Computed properties of AsSe4SF (P1)

AsSe4SF was built from AsS5F (P1) by replacing 80% of the S by Se in an ordered pattern.

The geometry is from rVV10 (our DFT code, 420 eV cutoff). Values from the hybrid HSE06+D3(BJ) (our DFT code) and r2SCAN+D3(BJ) (our DFT code) follow a separate relaxation.

Computing times, on virtual CPUs of a shared AMD EPYC server
Method | k-points | One run
rVV10 (our DFT code) | 6×6×3 | 52 s on 1 CPU
r2SCAN+D3(BJ) (our DFT code) | 6×6×3 | 49 s on 1 CPU
RS-DDH (VASP) | 3×3×2 | not given
HSE06+D3(BJ) (our DFT code) | 4×4×2 | 1.7 min on 1 CPU
One run is the wall time to compute the 7-atom cell from scratch, at fixed geometry with those k-points, plus any analysis of its bands, orbitals and charges, which differs between methods. One run of RS-DDH (VASP) leaves out the run for its permittivity. Semilocal runs correct the energies, forces and stresses of HSE06+D3(BJ) (our DFT code) for a coarse k-mesh, and a single run's time leaves them out.

The cell's proportions changed by 28% as it relaxed. The formation energy's elemental references include the S8 molecule. HSE06+D3(BJ) (our DFT code): In tests on layered crystals, this functional made a layer's own lattice about 1% too small, and put the layers about 3% too close. The HSE06+D3(BJ) k-mesh is coarse, which can put its gap about 0.05 eV off. The geometry comes from the rVV10 functional, which tends to make lattice constants too large, by up to about 3%.

Property | rVV10 | HSE06+D3(BJ) | r2SCAN+D3(BJ)
Band gap (eV) | 0.78 | 1.49 | 0.96
Formation energy (eV/atom) | −0.363 | −0.343 | −0.371
Volume per atom (Å³) | 25.12 | 24.04 | 25.40
Bulk modulus (GPa) | 18 | 15 | 13
Harmonic-mean electron mass (m_e) | 0.679 | 0.734 | 0.757
Harmonic-mean hole mass (m_e) | 0.68 | 0.60 | 0.67

In rVV10 the gap is indirect; the valence edge is mainly Se p; the conduction edge is mainly Se p. The machine-learned potential SevenNet-0+D3(BJ) has no result, as it relaxes the crystal to another structure.

At 0 K, rVV10 finds no imaginary vibration at the zone centre.

The crystal is triclinic (P1). Its primitive cell in POSCAR format:
AsSe4SF
1.0
4.8967 0.2643 -0.6712
-0.3349 4.0831 0.0787
-1.5732 -1.8052 8.9586
F Se S As
1 4 1 1
Direct
0.4457 0.7711 0.0595
0.0852 0.1951 0.7734
0.9541 0.7684 0.323
0.6489 0.4351 0.4177
0.7647 0.5021 0.8787
0.38 0.8083 0.5112
0.1189 0.0114 0.0171